Relaxed structures: Nb2CN

One point defect at a time was put into Nb2CN: N-on-C antisite; N vacancy. The perfect cell has 32 atoms. Its lattice was held, and the atoms relaxed.

A neutral N-on-C antisite in Nb2CN (Imm2), 32-atom cell, relaxed in r2SCAN:
{"group": "Fmm2", "cell": {"a": 11.442, "b": 12.013, "c": 10.41}, "sites": [["C", "4a", 0, 0, 0.4144], ["C", "8c", 0, 0.2492, 0.9148], ["C", "16e", 0.25, 0.1247, 0.165], ["N", "4a", 0, 0, 0.9142], ["N", "8b", 0.25, 0.25, 0.418], ["N", "8c", 0, 0.1242, 0.6698], ["N", "8c", 0, 0.1248, 0.1681], ["N", "8d", 0.2489, 0, 0.9189], ["Nb", "8d", 0.1256, 0, 0.5835], ["Nb", "8d", 0.1261, 0, 0.0833], ["Nb", "16e", 0.1244, 0.1253, 0.333], ["Nb", "16e", 0.1249, 0.1248, 0.8333], ["Nb", "16e", 0.1254, 0.2499, 0.5834]]}

A neutral N-on-C antisite in Nb2CN (Imm2), 32-atom cell, relaxed in PBE:
{"group": "Fmm2", "cell": {"a": 11.471, "b": 12.031, "c": 10.428}, "sites": [["C", "4a", 0, 0, 0.4146], ["C", "8c", 0, 0.2493, 0.9149], ["C", "16e", 0.25, 0.1248, 0.1651], ["N", "4a", 0, 0, 0.9143], ["N", "8b", 0.25, 0.25, 0.4179], ["N", "8c", 0, 0.1243, 0.6696], ["N", "8c", 0, 0.1248, 0.1681], ["N", "8d", 0.249, 0, 0.9188], ["Nb", "8d", 0.1255, 0, 0.5834], ["Nb", "8d", 0.126, 0, 0.0833], ["Nb", "16e", 0.1245, 0.1253, 0.333], ["Nb", "16e", 0.1249, 0.1248, 0.8333], ["Nb", "16e", 0.1254, 0.2499, 0.5834]]}

A neutral N vacancy in Nb2CN (Imm2), 32-atom cell, relaxed in r2SCAN:
{"group": "Fmm2", "cell": {"a": 11.442, "b": 12.013, "c": 10.41}, "sites": [["C", "8b", 0.25, 0.25, 0.1636], ["C", "8c", 0, 0.1235, 0.412], ["C", "8c", 0, 0.1251, 0.9164], ["C", "8d", 0.2472, 0, 0.1652], ["N", "4a", 0, 0, 0.6684], ["N", "8c", 0, 0.2497, 0.1678], ["N", "16e", 0.2496, 0.1254, 0.9194], ["Nb", "8d", 0.1246, 0, 0.8334], ["Nb", "8d", 0.1265, 0, 0.3368], ["Nb", "16e", 0.1241, 0.2499, 0.3329], ["Nb", "16e", 0.1255, 0.124, 0.5833], ["Nb", "16e", 0.1276, 0.1285, 0.0824]]}
